Relaxed structures: PdCu3

In PdCu3, one Cu atom in 24 was replaced by Nb, Ta or Ir. All runs used one cell of 32 atoms, in which the atoms and the lattice relaxed.

Nb substituting for Cu in PdCu3 (Pm-3m), 1 in 24, relaxed in r2SCAN:
{"group": "P4/mmm", "cell": {"a": 7.384, "c": 7.387}, "sites": [["Cu", "1b", 0, 0, 0.5], ["Cu", "1c", 0.5, 0.5, 0], ["Cu", "1d", 0.5, 0.5, 0.5], ["Cu", "2e", 0, 0.5, 0.5], ["Cu", "2f", 0, 0.5, 0], ["Cu", "8s", 0, 0.2544, 0.2565], ["Cu", "8t", 0.2521, 0.5, 0.2494], ["Nb", "1a", 0, 0, 0], ["Pd", "4j", 0.2501, 0.2501, 0], ["Pd", "4k", 0.2525, 0.2525, 0.5]]}

Nb substituting for Cu in PdCu3 (Pm-3m), 1 in 24, relaxed in PBEsol:
{"group": "P4/mmm", "cell": {"a": 7.348, "c": 7.347}, "sites": [["Cu", "1b", 0, 0, 0.5], ["Cu", "1c", 0.5, 0.5, 0], ["Cu", "1d", 0.5, 0.5, 0.5], ["Cu", "2e", 0, 0.5, 0.5], ["Cu", "2f", 0, 0.5, 0], ["Cu", "8s", 0, 0.2541, 0.2561], ["Cu", "8t", 0.2521, 0.5, 0.2494], ["Nb", "1a", 0, 0, 0], ["Pd", "4j", 0.25, 0.25, 0], ["Pd", "4k", 0.2523, 0.2523, 0.5]]}

Nb substituting for Cu in PdCu3 (Pm-3m), 1 in 24, relaxed in r2SCAN+D3(BJ)-ATM:
{"group": "P4/mmm", "cell": {"a": 7.364, "c": 7.365}, "sites": [["Cu", "1b", 0, 0, 0.5], ["Cu", "1c", 0.5, 0.5, 0], ["Cu", "1d", 0.5, 0.5, 0.5], ["Cu", "2e", 0, 0.5, 0.5], ["Cu", "2f", 0, 0.5, 0], ["Cu", "8s", 0, 0.2545, 0.2565], ["Cu", "8t", 0.2521, 0.5, 0.2494], ["Nb", "1a", 0, 0, 0], ["Pd", "4j", 0.2502, 0.2502, 0], ["Pd", "4k", 0.2525, 0.2525, 0.5]]}

Ta substituting for Cu in PdCu3 (Pm-3m), 1 in 24, relaxed in r2SCAN:
{"group": "P4/mmm", "cell": {"a": 7.376, "c": 7.398}, "sites": [["Cu", "1b", 0, 0, 0.5], ["Cu", "1c", 0.5, 0.5, 0], ["Cu", "1d", 0.5, 0.5, 0.5], ["Cu", "2e", 0, 0.5, 0.5], ["Cu", "2f", 0, 0.5, 0], ["Cu", "8s", 0, 0.2536, 0.2564], ["Cu", "8t", 0.2521, 0.5, 0.2493], ["Pd", "4j", 0.2494, 0.2494, 0], ["Pd", "4k", 0.2525, 0.2525, 0.5], ["Ta", "1a", 0, 0, 0]]}

Ta substituting for Cu in PdCu3 (Pm-3m), 1 in 24, relaxed in PBEsol:
{"group": "P4/mmm", "cell": {"a": 7.341, "c": 7.358}, "sites": [["Cu", "1b", 0, 0, 0.5], ["Cu", "1c", 0.5, 0.5, 0], ["Cu", "1d", 0.5, 0.5, 0.5], ["Cu", "2e", 0, 0.5, 0.5], ["Cu", "2f", 0, 0.5, 0], ["Cu", "8s", 0, 0.2536, 0.2561], ["Cu", "8t", 0.2521, 0.5, 0.2493], ["Pd", "4j", 0.2496, 0.2496, 0], ["Pd", "4k", 0.2523, 0.2523, 0.5], ["Ta", "1a", 0, 0, 0]]}

Ta substituting for Cu in PdCu3 (Pm-3m), 1 in 24, relaxed in r2SCAN+D3(BJ)-ATM:
{"group": "P4/mmm", "cell": {"a": 7.356, "c": 7.376}, "sites": [["Cu", "1b", 0, 0, 0.5], ["Cu", "1c", 0.5, 0.5, 0], ["Cu", "1d", 0.5, 0.5, 0.5], ["Cu", "2e", 0, 0.5, 0.5], ["Cu", "2f", 0, 0.5, 0], ["Cu", "8s", 0, 0.2537, 0.2564], ["Cu", "8t", 0.2522, 0.5, 0.2494], ["Pd", "4j", 0.2496, 0.2496, 0], ["Pd", "4k", 0.2525, 0.2525, 0.5], ["Ta", "1a", 0, 0, 0]]}

Ir substituting for Cu in PdCu3 (Pm-3m), 1 in 24, relaxed in r2SCAN:
{"group": "P4/mmm", "cell": {"a": 7.422, "c": 7.251}, "sites": [["Cu", "1b", 0, 0, 0.5], ["Cu", "1c", 0.5, 0.5, 0], ["Cu", "1d", 0.5, 0.5, 0.5], ["Cu", "2e", 0, 0.5, 0.5], ["Cu", "2f", 0, 0.5, 0], ["Cu", "8s", 0, 0.2515, 0.2494], ["Cu", "8t", 0.2505, 0.5, 0.2516], ["Ir", "1a", 0, 0, 0], ["Pd", "4j", 0.255, 0.255, 0], ["Pd", "4k", 0.25, 0.25, 0.5]]}

Ir substituting for Cu in PdCu3 (Pm-3m), 1 in 24, relaxed in PBEsol:
{"group": "P4/mmm", "cell": {"a": 7.378, "c": 7.231}, "sites": [["Cu", "1b", 0, 0, 0.5], ["Cu", "1c", 0.5, 0.5, 0], ["Cu", "1d", 0.5, 0.5, 0.5], ["Cu", "2e", 0, 0.5, 0.5], ["Cu", "2f", 0, 0.5, 0], ["Cu", "8s", 0, 0.2515, 0.2498], ["Cu", "8t", 0.2506, 0.5, 0.2514], ["Ir", "1a", 0, 0, 0], ["Pd", "4j", 0.2545, 0.2545, 0], ["Pd", "4k", 0.2501, 0.2501, 0.5]]}

Ir substituting for Cu in PdCu3 (Pm-3m), 1 in 24, relaxed in r2SCAN+D3(BJ)-ATM:
{"group": "P4/mmm", "cell": {"a": 7.401, "c": 7.232}, "sites": [["Cu", "1b", 0, 0, 0.5], ["Cu", "1c", 0.5, 0.5, 0], ["Cu", "1d", 0.5, 0.5, 0.5], ["Cu", "2e", 0, 0.5, 0.5], ["Cu", "2f", 0, 0.5, 0], ["Cu", "8s", 0, 0.2517, 0.2495], ["Cu", "8t", 0.2505, 0.5, 0.2516], ["Ir", "1a", 0, 0, 0], ["Pd", "4j", 0.255, 0.255, 0], ["Pd", "4k", 0.25, 0.25, 0.5]]}
